Relaxed structures: GaAlN2

Films of GaAlN2 with (100) faces were cut to different thicknesses. Each has the bulk's composition, and bare surfaces. Indices refer to the conventional cell of the ordered crystal (P-4m2). On the cubic axes of the simpler crystal in which Al and Ga aren't told apart, (100) is of the type {110}. The in-plane lattice was held at the bulk's, and all atoms relaxed.

The (100) surface of GaAlN2 (P-4m2), 4.7 Å film, relaxed in PBEsol (Quantum ESPRESSO):
12
Lattice="3.1426 0 0 0 8.8574 0 0 0 16.1413" pbc="T T F"
N 0 2.375 6.459
N 0 6.626 6.492
Al 1.571 3.218 6.66
Ga 1.571 7.57 6.669
N 1.571 0.093 8.071
Ga 0 1.225 8.071
N 1.571 4.497 8.071
Al 0 5.537 8.071
Al 1.571 3.218 9.481
Ga 1.571 7.57 9.472
N 0 6.626 9.649
N 0 2.375 9.682

The (100) surface of GaAlN2 (P-4m2), 7.9 Å film, relaxed in PBEsol (Quantum ESPRESSO):
20
Lattice="3.1426 0 0 0 8.8574 0 0 0 19.2825" pbc="T T F"
N 0 2.381 6.465
N 0 6.59 6.508
Al 1.571 3.213 6.697
Ga 1.571 7.524 6.701
N 1.571 0.057 8.031
Ga 0 1.189 7.994
N 1.571 4.472 8.086
Al 0 5.522 8.056
N 0 2.297 9.641
Al 1.571 3.362 9.641
N 0 6.609 9.641
Ga 1.571 7.768 9.641
N 1.571 4.472 11.196
Al 0 5.522 11.226
N 1.571 0.057 11.251
Ga 0 1.189 11.289
Al 1.571 3.213 12.585
Ga 1.571 7.524 12.582
N 0 2.381 12.817
N 0 6.59 12.775

The (100) surface of GaAlN2 (P-4m2), 11.0 Å film, relaxed in PBEsol (Quantum ESPRESSO):
28
Lattice="3.1426 0 0 0 8.8574 0 0 0 22.4238" pbc="T T F"
N 0 2.378 6.463
N 0 6.576 6.511
Al 1.571 3.208 6.701
Ga 1.571 7.512 6.7
N 1.571 0.046 8.025
Ga 0 1.177 7.98
N 1.571 4.462 8.094
Al 0 5.507 8.057
N 0 2.299 9.63
N 0 6.597 9.641
Ga 1.571 7.75 9.643
Al 1.571 3.363 9.66
N 1.571 0.028 11.212
Ga 0 1.168 11.212
N 1.571 4.455 11.212
Al 0 5.534 11.212
N 0 2.299 12.793
Al 1.571 3.363 12.764
N 0 6.597 12.783
Ga 1.571 7.75 12.781
N 1.571 4.462 14.33
N 1.571 0.046 14.399
Ga 0 1.177 14.444
Al 0 5.507 14.367
Al 1.571 3.208 15.722
Ga 1.571 7.512 15.724
N 0 6.576 15.913
N 0 2.378 15.961

The (100) surface of GaAlN2 (P-4m2), 14.1 Å film, relaxed in PBEsol (Quantum ESPRESSO):
36
Lattice="3.1426 0 0 0 8.8574 0 0 0 25.565" pbc="T T F"
N 0 2.375 6.461
N 0 6.569 6.511
Al 1.571 3.205 6.701
Ga 1.571 7.505 6.697
N 1.571 0.041 8.02
Ga 0 1.173 7.975
N 1.571 4.457 8.095
Al 0 5.501 8.057
N 0 2.294 9.627
N 0 6.591 9.641
Ga 1.571 7.745 9.639
Al 1.571 3.358 9.661
N 1.571 0.02 11.208
Ga 0 1.161 11.202
N 1.571 4.448 11.215
Al 0 5.525 11.21
N 0 2.306 12.783
Al 1.571 3.37 12.783
N 0 6.586 12.783
Ga 1.571 7.735 12.783
N 1.571 4.448 14.35
N 1.571 0.02 14.357
Ga 0 1.161 14.363
Al 0 5.525 14.355
N 0 2.294 15.938
Al 1.571 3.358 15.904
N 0 6.591 15.924
Ga 1.571 7.745 15.926
N 1.571 0.041 17.545
N 1.571 4.457 17.47
Al 0 5.501 17.508
Ga 0 1.173 17.59
Al 1.571 3.205 18.864
Ga 1.571 7.505 18.868
N 0 2.375 19.104
N 0 6.569 19.054
